Relaxed structures: Sc4Pt2PdNi

In Sc4Pt2PdNi at 8 GPa, every Pd atom was replaced by Co or Au. Each began in the structure of Sc4Pt2PdNi, and the atoms and the lattice relaxed at 8 GPa within its symmetry.

Sc4Pt2CoNi (R-3m), at 8 GPa, relaxed in r2SCAN (VASP):
{"group": "R-3m", "cell": {"a": 4.469, "c": 21.896}, "sites": [["Co", "3a", 0, 0, 0], ["Ni", "3b", 0, 0, 0.5], ["Pt", "6c", 0, 0, 0.2503], ["Sc", "6c", 0, 0, 0.1244], ["Sc", "6c", 0, 0, 0.3745]]}

Sc4Pt2CoNi (R-3m), at 8 GPa, relaxed in PBEsol (Quantum ESPRESSO):
{"group": "R-3m", "cell": {"a": 4.427, "c": 21.686}, "sites": [["Co", "3a", 0, 0, 0], ["Ni", "3b", 0, 0, 0.5], ["Pt", "6c", 0, 0, 0.2501], ["Sc", "6c", 0, 0, 0.1243], ["Sc", "6c", 0, 0, 0.3744]]}

Sc4Pt2AuNi (R-3m), at 8 GPa, relaxed in r2SCAN (VASP):
{"group": "R-3m", "cell": {"a": 4.557, "c": 22.412}, "sites": [["Au", "3a", 0, 0, 0], ["Ni", "3b", 0, 0, 0.5], ["Pt", "6c", 0, 0, 0.248], ["Sc", "6c", 0, 0, 0.1278], ["Sc", "6c", 0, 0, 0.379]]}

Sc4Pt2AuNi (R-3m), at 8 GPa, relaxed in PBEsol (Quantum ESPRESSO):
{"group": "R-3m", "cell": {"a": 4.516, "c": 22.162}, "sites": [["Au", "3a", 0, 0, 0], ["Ni", "3b", 0, 0, 0.5], ["Pt", "6c", 0, 0, 0.2488], ["Sc", "6c", 0, 0, 0.1281], ["Sc", "6c", 0, 0, 0.3791]]}
